Sb2Ga3P5 (I-4m2)

This crystal was derived from In2Ga3P5 (I-4m2; itself made from GaP by substitution) by replacing In by Sb.

VASP relaxed the cell in PBE, with PBE PAW potentials (P, Ga_d, Sb), a 450 eV cutoff, Gaussian smearing of 0.1 eV. A copy was also relaxed with the machine-learned potential PET-OMat-S.

Computing times, on virtual CPUs of a shared server
Method | k-points | One run
PBE (VASP) | 8×8×8 | 3.1 min on 2 CPUs
PET-OMat-S | n/a | under 1 s on 1 CPU
One run is the wall time to compute the 10-atom cell from scratch, at fixed geometry with those k-points, plus any analysis of its bands, orbitals and charges, which differs between methods.

A machine-learned potential finds that this structure, once disturbed, distorts and gains at least 80 meV per atom. The density of states is a broadened average over interpolated bands, and can be 20% or more from the value at the Fermi level itself. The formation energy's elemental references include orthorhombic P.

The crystal is tetragonal (I-4m2). Its primitive cell in POSCAR format:
Sb2Ga3P5
1.0
0 -3.8933 0
-3.8933 0 0
1.9467 -1.9467 -15.7795
P Ga Sb
5 3 2
Direct
0.5436 0.9564 0.9127
0.1307 0.3693 0.7386
0.75 0.75 0.5
0.3693 0.1307 0.2614
0.9564 0.5436 0.0873
0.9127 0.0873 0.1746
0.5 0.5 0
0.0873 0.9127 0.8254
0.6885 0.3115 0.623
0.3115 0.6885 0.377

Property | PBE | PET-OMat-S
Formation energy (eV/atom) | −0.052 | −0.041
Volume per atom (Å³) | 23.92 | 24.03
Density of states at E_F (states/eV per atom) | 0.17 | n/a

It has no band gap in PBE, and the states at the Fermi level are mainly P p and Sb p.

At 0 K, PET-OMat-S finds it unstable, with imaginary vibration at the zone centre (down to 46i cm⁻¹).